Relaxed structures: Cr2S3Se

In Cr2S3Se, every Cr atom was replaced by Ti, V or W. Each began in the structure of Cr2S3Se, and the atoms and the lattice relaxed within its symmetry.

Cr2S3Se (P3m1), relaxed in vdW-DF2 (VASP):
{"group": "P3m1", "cell": {"a": 3.206, "c": 12.811}, "sites": [["Cr", "1a", 0, 0, 0.005], ["Cr", "1a", 0, 0, 0.4895], ["S", "1b", "1/3", "2/3", 0.3768], ["S", "1c", "2/3", "1/3", 0.1199], ["S", "1c", "2/3", "1/3", 0.8902], ["Se", "1b", "1/3", "2/3", 0.6186]]}

Ti2S3Se (P3m1), relaxed in r2SCAN+D3(BJ) (VASP):
{"group": "P3m1", "cell": {"a": 3.369, "c": 11.923}, "sites": [["S", "1b", "1/3", "2/3", 0.3695], ["S", "1c", "2/3", "1/3", 0.1285], ["S", "1c", "2/3", "1/3", 0.8797], ["Se", "1b", "1/3", "2/3", 0.6295], ["Ti", "1a", 0, 0, 0.0039], ["Ti", "1a", 0, 0, 0.489]]}

Ti2S3Se (P3m1), relaxed in rev-vdW-DF2 (VASP):
{"group": "P3m1", "cell": {"a": 3.365, "c": 11.719}, "sites": [["S", "1b", "1/3", "2/3", 0.3669], ["S", "1c", "2/3", "1/3", 0.131], ["S", "1c", "2/3", "1/3", 0.8763], ["Se", "1b", "1/3", "2/3", 0.6336], ["Ti", "1a", 0, 0, 0.0034], ["Ti", "1a", 0, 0, 0.4889]]}

Ti2S3Se (P3m1), relaxed in vdW-DF2 (VASP):
{"group": "P3m1", "cell": {"a": 3.484, "c": 12.546}, "sites": [["S", "1b", "1/3", "2/3", 0.3737], ["S", "1c", "2/3", "1/3", 0.1248], ["S", "1c", "2/3", "1/3", 0.8845], ["Se", "1b", "1/3", "2/3", 0.6253], ["Ti", "1a", 0, 0, 0.0045], ["Ti", "1a", 0, 0, 0.4874]]}

V2S3Se (P3m1), spin-polarized, relaxed in r2SCAN+D3(BJ) (VASP):
{"group": "P3m1", "cell": {"a": 3.21, "c": 12.067}, "sites": [["S", "1b", "1/3", "2/3", 0.3699], ["S", "1c", "2/3", "1/3", 0.1275], ["S", "1c", "2/3", "1/3", 0.8845], ["Se", "1b", "1/3", "2/3", 0.6243], ["V", "1a", 0, 0, 0.0062], ["V", "1a", 0, 0, 0.4877]]}

V2S3Se (P3m1), spin-polarized, relaxed in rev-vdW-DF2 (VASP):
{"group": "P3m1", "cell": {"a": 3.205, "c": 11.735}, "sites": [["S", "1b", "1/3", "2/3", 0.3663], ["S", "1c", "2/3", "1/3", 0.1308], ["S", "1c", "2/3", "1/3", 0.8814], ["Se", "1b", "1/3", "2/3", 0.6289], ["V", "1a", 0, 0, 0.006], ["V", "1a", 0, 0, 0.4867]]}

V2S3Se (P3m1), spin-polarized, relaxed in vdW-DF2 (VASP):
{"group": "P3m1", "cell": {"a": 3.334, "c": 12.611}, "sites": [["S", "1b", "1/3", "2/3", 0.3734], ["S", "1c", "2/3", "1/3", 0.1242], ["S", "1c", "2/3", "1/3", 0.8878], ["Se", "1b", "1/3", "2/3", 0.6216], ["V", "1a", 0, 0, 0.0063], ["V", "1a", 0, 0, 0.4868]]}

W2S3Se (P3m1), relaxed in r2SCAN+D3(BJ) (VASP):
{"group": "P3m1", "cell": {"a": 3.204, "c": 12.684}, "sites": [["S", "1b", "1/3", "2/3", 0.3703], ["S", "1c", "2/3", "1/3", 0.1261], ["S", "1c", "2/3", "1/3", 0.8819], ["Se", "1b", "1/3", "2/3", 0.6263], ["W", "1a", 0, 0, 0.004], ["W", "1a", 0, 0, 0.4915]]}

W2S3Se (P3m1), relaxed in rev-vdW-DF2 (VASP):
{"group": "P3m1", "cell": {"a": 3.206, "c": 12.707}, "sites": [["S", "1b", "1/3", "2/3", 0.3689], ["S", "1c", "2/3", "1/3", 0.1273], ["S", "1c", "2/3", "1/3", 0.8811], ["Se", "1b", "1/3", "2/3", 0.6274], ["W", "1a", 0, 0, 0.0042], ["W", "1a", 0, 0, 0.4911]]}

W2S3Se (P3m1), relaxed in vdW-DF2 (VASP):
{"group": "P3m1", "cell": {"a": 3.323, "c": 13.159}, "sites": [["S", "1b", "1/3", "2/3", 0.3721], ["S", "1c", "2/3", "1/3", 0.1241], ["S", "1c", "2/3", "1/3", 0.8845], ["Se", "1b", "1/3", "2/3", 0.6242], ["W", "1a", 0, 0, 0.0043], ["W", "1a", 0, 0, 0.4909]]}

V2S3Se (P3m1), held on the lattice of Cr2S3Se, spin-polarized, relaxed in r2SCAN+D3(BJ) (VASP):
{"group": "P3m1", "cell": {"a": 3.074, "c": 12.373}, "sites": [["S", "1b", "1/3", "2/3", 0.3691], ["S", "1c", "2/3", "1/3", 0.1279], ["S", "1c", "2/3", "1/3", 0.8856], ["Se", "1b", "1/3", "2/3", 0.6235], ["V", "1a", 0, 0, 0.007], ["V", "1a", 0, 0, 0.487]]}

V2S3Se (P3m1), held on the lattice of Cr2S3Se, spin-polarized, relaxed in rev-vdW-DF2 (VASP):
{"group": "P3m1", "cell": {"a": 3.073, "c": 12.352}, "sites": [["S", "1b", "1/3", "2/3", 0.3659], ["S", "1c", "2/3", "1/3", 0.1306], ["S", "1c", "2/3", "1/3", 0.8868], ["Se", "1b", "1/3", "2/3", 0.6232], ["V", "1a", 0, 0, 0.009], ["V", "1a", 0, 0, 0.4846]]}

V2S3Se (P3m1), held on the lattice of Cr2S3Se, spin-polarized, relaxed in vdW-DF2 (VASP):
{"group": "P3m1", "cell": {"a": 3.206, "c": 12.809}, "sites": [["S", "1b", "1/3", "2/3", 0.3723], ["S", "1c", "2/3", "1/3", 0.1249], ["S", "1c", "2/3", "1/3", 0.8879], ["Se", "1b", "1/3", "2/3", 0.6218], ["V", "1a", 0, 0, 0.0067], ["V", "1a", 0, 0, 0.4867]]}
